Relaxed structures: MgBeSi2P4

In MgBeSi2P4, every Si atom was replaced by Ge or Pb. Each began in the structure of MgBeSi2P4, and the atoms and the lattice relaxed within its symmetry.

MgBeSi2P4 (I-4), relaxed in PBEsol (VASP):
{"group": "I-4", "cell": {"a": 5.349, "c": 10.396}, "sites": [["Be", "2d", 0, 0.5, 0.75], ["Mg", "2a", 0, 0, 0], ["P", "8g", 0.2272, 0.2369, 0.635], ["Si", "2b", 0, 0, 0.5], ["Si", "2c", 0, 0.5, 0.25]]}

MgBeSi2P4 (I-4), relaxed in MS0 (VASP):
{"group": "I-4", "cell": {"a": 5.359, "c": 10.433}, "sites": [["Be", "2d", 0, 0.5, 0.75], ["Mg", "2a", 0, 0, 0], ["P", "8g", 0.2288, 0.2352, 0.634], ["Si", "2b", 0, 0, 0.5], ["Si", "2c", 0, 0.5, 0.25]]}

MgBeSi2P4 (I-4), relaxed in PBEsol0 (VASP):
{"group": "I-4", "cell": {"a": 5.328, "c": 10.346}, "sites": [["Be", "2d", 0, 0.5, 0.75], ["Mg", "2a", 0, 0, 0], ["P", "8g", 0.2281, 0.2355, 0.6346], ["Si", "2b", 0, 0, 0.5], ["Si", "2c", 0, 0.5, 0.25]]}

MgBeGe2P4 (I-4), relaxed in MS0 (VASP):
{"group": "I-4", "cell": {"a": 5.421, "c": 10.679}, "sites": [["Be", "2d", 0, 0.5, 0.75], ["Ge", "2b", 0, 0, 0.5], ["Ge", "2c", 0, 0.5, 0.25], ["Mg", "2a", 0, 0, 0], ["P", "8g", 0.2272, 0.2478, 0.634]]}

MgBeGe2P4 (I-4), relaxed in PBEsol0 (VASP):
{"group": "I-4", "cell": {"a": 5.382, "c": 10.624}, "sites": [["Be", "2d", 0, 0.5, 0.75], ["Ge", "2b", 0, 0, 0.5], ["Ge", "2c", 0, 0.5, 0.25], ["Mg", "2a", 0, 0, 0], ["P", "8g", 0.227, 0.2478, 0.6345]]}

MgBePb2P4 (I-4), relaxed in r2SCAN (VASP):
{"group": "I-4", "cell": {"a": 5.687, "c": 11.628}, "sites": [["Be", "2d", 0, 0.5, 0.75], ["Mg", "2a", 0, 0, 0], ["P", "8g", 0.2097, 0.7247, 0.8654], ["Pb", "2b", 0, 0, 0.5], ["Pb", "2c", 0, 0.5, 0.25]]}

MgBePb2P4 (I-4), relaxed in MS0 (VASP):
{"group": "I-4", "cell": {"a": 5.687, "c": 11.606}, "sites": [["Be", "2d", 0, 0.5, 0.75], ["Mg", "2a", 0, 0, 0], ["P", "8g", 0.2103, 0.7243, 0.8652], ["Pb", "2b", 0, 0, 0.5], ["Pb", "2c", 0, 0.5, 0.25]]}

MgBePb2P4 (I-4), relaxed in PBEsol0 (VASP):
{"group": "I-4", "cell": {"a": 5.619, "c": 11.494}, "sites": [["Be", "2d", 0, 0.5, 0.75], ["Mg", "2a", 0, 0, 0], ["P", "8g", 0.213, 0.7244, 0.865], ["Pb", "2b", 0, 0, 0.5], ["Pb", "2c", 0, 0.5, 0.25]]}

MgBeGe2P4 (I-4), held on the lattice of MgBeSi2P4, relaxed in r2SCAN (VASP):
{"group": "I-4", "cell": {"a": 5.365, "c": 10.407}, "sites": [["Be", "2d", 0, 0.5, 0.75], ["Ge", "2b", 0, 0, 0.5], ["Ge", "2c", 0, 0.5, 0.25], ["Mg", "2a", 0, 0, 0], ["P", "8g", 0.2269, 0.2497, 0.6345]]}

MgBeGe2P4 (I-4), held on the lattice of MgBeSi2P4, relaxed in PBEsol (VASP):
{"group": "I-4", "cell": {"a": 5.349, "c": 10.396}, "sites": [["Be", "2d", 0, 0.5, 0.75], ["Ge", "2b", 0, 0, 0.5], ["Ge", "2c", 0, 0.5, 0.25], ["Mg", "2a", 0, 0, 0], ["P", "8g", 0.2252, 0.2515, 0.6353]]}

MgBeGe2P4 (I-4), held on the lattice of MgBeSi2P4, relaxed in MS0 (VASP):
{"group": "I-4", "cell": {"a": 5.358, "c": 10.433}, "sites": [["Be", "2d", 0, 0.5, 0.75], ["Ge", "2b", 0, 0, 0.5], ["Ge", "2c", 0, 0.5, 0.25], ["Mg", "2a", 0, 0, 0], ["P", "8g", 0.2265, 0.2488, 0.6344]]}

MgBeGe2P4 (I-4), held on the lattice of MgBeSi2P4, relaxed in PBEsol0 (VASP):
{"group": "I-4", "cell": {"a": 5.328, "c": 10.346}, "sites": [["Be", "2d", 0, 0.5, 0.75], ["Ge", "2b", 0, 0, 0.5], ["Ge", "2c", 0, 0.5, 0.25], ["Mg", "2a", 0, 0, 0], ["P", "8g", 0.2262, 0.2493, 0.6349]]}

MgBeGe2P4 (I-4), held on the lattice of MgBeSi2P4, relaxed in HSE06 (VASP):
{"group": "I-4", "cell": {"a": 5.352, "c": 10.396}, "sites": [["Be", "2d", 0, 0.5, 0.75], ["Ge", "2b", 0, 0, 0.5], ["Ge", "2c", 0, 0.5, 0.25], ["Mg", "2a", 0, 0, 0], ["P", "8g", 0.2262, 0.25, 0.6348]]}
